Crystal record: Nb3Ru4Ge4 (Immm)

This crystal was built from Zr3Co4Ge4 (Immm) by replacing Zr by Nb, then replacing Co by Ru.

Method
We optimised the atoms and lattice with plane-wave r2SCAN in VASP, keeping the symmetry. We then ran N12 (VASP) on the result. For comparison we relaxed it with PBEsol (GPAW) and the machine-learned potential SevenNet-l3i5.

Computing times, on virtual CPUs of a shared Intel Xeon server
Method | k-points | One run
r2SCAN (VASP) | 8×8×8 | not given
PBEsol (GPAW) | 8×8×8 | 7.5 min on 8 CPUs
N12 (VASP) | 8×8×8 | not given
SevenNet-l3i5 | n/a | under 1 s on 1 CPU
One run is the wall time to compute the 11-atom cell from scratch, at fixed geometry with those k-points, plus any analysis of its bands, orbitals and charges, which differs between methods.

N12 is a nonseparable gradient functional of the Minnesota family, fitted to molecules and solids. The density of states is a broadened average over interpolated bands, and can be 20% or more from the value at the Fermi level itself.

Structure
The crystal is orthorhombic, Immm (No. 71), with a = 3.883 Å, b = 6.844 Å, c = 12.940 Å. Its sites are Ru 8l (0, 0.297, 0.3248); Ge 4h (0, 0.201, 1/2), 4i (0, 0, 0.2157); Nb 2a (0, 0, 0), 4j (0, 1/2, 0.1199).

Properties
Method | Formation energy (eV/atom) | Volume per atom (Å³) | Bulk modulus (GPa) | Density of states within 0.4 eV of E_F (states/eV per atom)
r2SCAN | −0.296 | 15.63 | n/a | 0.64
PBEsol | −0.292 | 15.39 | n/a | 0.71
SevenNet-l3i5 | −0.292 | 15.83 | 189 | n/a
N12 | n/a | n/a | n/a | 0.73

It has no band gap in r2SCAN, and the states at the Fermi level are mainly Ru d and Nb d.

Stability
At 0 K, SevenNet-l3i5 finds it unstable, with imaginary vibration in a supercell of 22 atoms (down to 75i cm⁻¹).